Relaxed structures: Y2ScIn2

Films of Y2ScIn2 with (100) faces were cut to different thicknesses. Each has the bulk's composition, and bare surfaces. Indices refer to the conventional cell of the ordered crystal (P4/mbm). The in-plane lattice was held at the bulk's, and all atoms relaxed.

The (100) surface of Y2ScIn2 (P4/mbm), 3.9 Å film, relaxed in r2SCAN:
5
Lattice="7.8757 0 0 0 4.4178 0 0 0 15.695" pbc="T T F"
Y 5.31 0 6.824
In 2.809 2.209 6.779
Sc 0 2.209 7.848
Y 2.565 0 8.871
In 5.067 2.209 8.916

The (100) surface of Y2ScIn2 (P4/mbm), 3.9 Å film, relaxed in PBEsol:
5
Lattice="7.7793 0 0 0 4.367 0 0 0 15.695" pbc="T T F"
In 2.791 2.184 6.716
Y 5.271 0 6.887
Sc 0 2.184 7.848
Y 2.508 0 8.809
In 4.988 2.184 8.979

The (100) surface of Y2ScIn2 (P4/mbm), 3.9 Å film, relaxed in r2SCAN+D3(BJ):
5
Lattice="7.8378 0 0 0 4.3887 0 0 0 15.695" pbc="T T F"
Y 5.289 0 6.81
In 2.793 2.194 6.757
Sc 0 2.194 7.848
Y 2.549 0 8.885
In 5.044 2.194 8.938

The (100) surface of Y2ScIn2 (P4/mbm), 7.8 Å film, relaxed in r2SCAN:
10
Lattice="7.8757 0 0 0 4.4178 0 0 0 19.5847" pbc="T T F"
Y 5.221 0 6.602
In 2.906 2.209 6.684
Sc 0.046 2.209 7.954
In 4.989 2.209 8.833
Y 2.589 0 9.199
Y 6.527 0 10.386
In 1.051 2.209 10.751
Sc 3.984 2.209 11.631
In 6.844 2.209 12.901
Y 1.283 0 12.983

The (100) surface of Y2ScIn2 (P4/mbm), 7.8 Å film, relaxed in PBEsol:
10
Lattice="7.7793 0 0 0 4.367 0 0 0 19.5847" pbc="T T F"
Y 5.193 0 6.645
In 2.858 2.184 6.728
Sc 0.027 2.184 7.994
In 4.932 2.184 8.84
Y 2.549 0 9.182
Y 6.439 0 10.402
In 1.042 2.184 10.744
Sc 3.916 2.184 11.591
Y 1.303 0 12.94
In 6.747 2.184 12.857

The (100) surface of Y2ScIn2 (P4/mbm), 7.8 Å film, relaxed in r2SCAN+D3(BJ):
10
Lattice="7.8378 0 0 0 4.3887 0 0 0 19.5847" pbc="T T F"
Y 5.209 0 6.589
In 2.89 2.194 6.671
Sc 0.044 2.194 7.953
In 4.958 2.194 8.831
Y 2.574 0 9.198
Y 6.493 0 10.386
In 1.039 2.194 10.753
Sc 3.963 2.194 11.632
In 6.809 2.194 12.913
Y 1.29 0 12.996

The (100) surface of Y2ScIn2 (P4/mbm), 11.7 Å film, relaxed in r2SCAN:
15
Lattice="7.8757 0 0 0 4.4178 0 0 0 23.4743" pbc="T T F"
Y 5.1 0 6.624
In 2.788 2.209 6.701
Sc 7.832 2.209 7.936
In 4.912 2.209 8.823
Y 2.512 0 9.153
Y 6.489 0 10.355
In 1.015 2.209 10.725
Sc 3.938 2.209 11.737
In 6.861 2.209 12.75
Y 1.386 0 13.12
Y 5.363 0 14.322
In 2.964 2.209 14.652
Sc 0.044 2.209 15.539
In 5.087 2.209 16.774
Y 2.776 0 16.85

The (100) surface of Y2ScIn2 (P4/mbm), 11.7 Å film, relaxed in PBEsol:
15
Lattice="7.7793 0 0 0 4.367 0 0 0 23.4743" pbc="T T F"
Y 5.074 0 6.693
In 2.75 2.184 6.76
Sc 7.72 2.184 7.987
In 4.854 2.184 8.868
Y 2.471 0 9.16
Y 6.42 0 10.38
In 1.014 2.184 10.736
Sc 3.89 2.184 11.737
In 6.765 2.184 12.738
Y 1.36 0 13.094
Y 5.308 0 14.314
In 2.925 2.184 14.606
Sc 0.059 2.184 15.488
In 5.029 2.184 16.715
Y 2.706 0 16.782

The (100) surface of Y2ScIn2 (P4/mbm), 11.7 Å film, relaxed in r2SCAN+D3(BJ):
15
Lattice="7.8378 0 0 0 4.3887 0 0 0 23.4743" pbc="T T F"
Y 5.094 0 6.617
In 2.777 2.194 6.695
Sc 7.797 2.194 7.941
In 4.886 2.194 8.828
Y 2.505 0 9.159
Y 6.456 0 10.359
In 1.011 2.194 10.728
Sc 3.919 2.194 11.737
In 6.827 2.194 12.746
Y 1.382 0 13.116
Y 5.332 0 14.315
In 2.952 2.194 14.646
Sc 0.041 2.194 15.533
In 5.06 2.194 16.779
Y 2.744 0 16.857
